Relaxed structures: ZnGeN2

Hydrostatic pressure was applied to ZnGeN2. The atoms and the lattice relaxed at each pressure.

ZnGeN2 (P-6m2), at 4 GPa, relaxed in PBE+D3(BJ) (Quantum ESPRESSO):
{"group": "P-6m2", "cell": {"a": 3.228, "c": 5.444}, "sites": [["Ge", "1a", 0, 0, 0], ["N", "1d", "1/3", "2/3", 0.5], ["N", "1e", "2/3", "1/3", 0], ["Zn", "1b", 0, 0, 0.5]]}

ZnGeN2 (P-6m2), at 8 GPa, relaxed in PBE+D3(BJ) (Quantum ESPRESSO):
{"group": "P-6m2", "cell": {"a": 3.208, "c": 5.298}, "sites": [["Ge", "1a", 0, 0, 0], ["N", "1d", "1/3", "2/3", 0.5], ["N", "1e", "2/3", "1/3", 0], ["Zn", "1b", 0, 0, 0.5]]}

ZnGeN2 (P-6m2), at 12 GPa, relaxed in PBE+D3(BJ) (Quantum ESPRESSO):
{"group": "P-6m2", "cell": {"a": 3.191, "c": 5.193}, "sites": [["Ge", "1a", 0, 0, 0], ["N", "1d", "1/3", "2/3", 0.5], ["N", "1e", "2/3", "1/3", 0], ["Zn", "1b", 0, 0, 0.5]]}
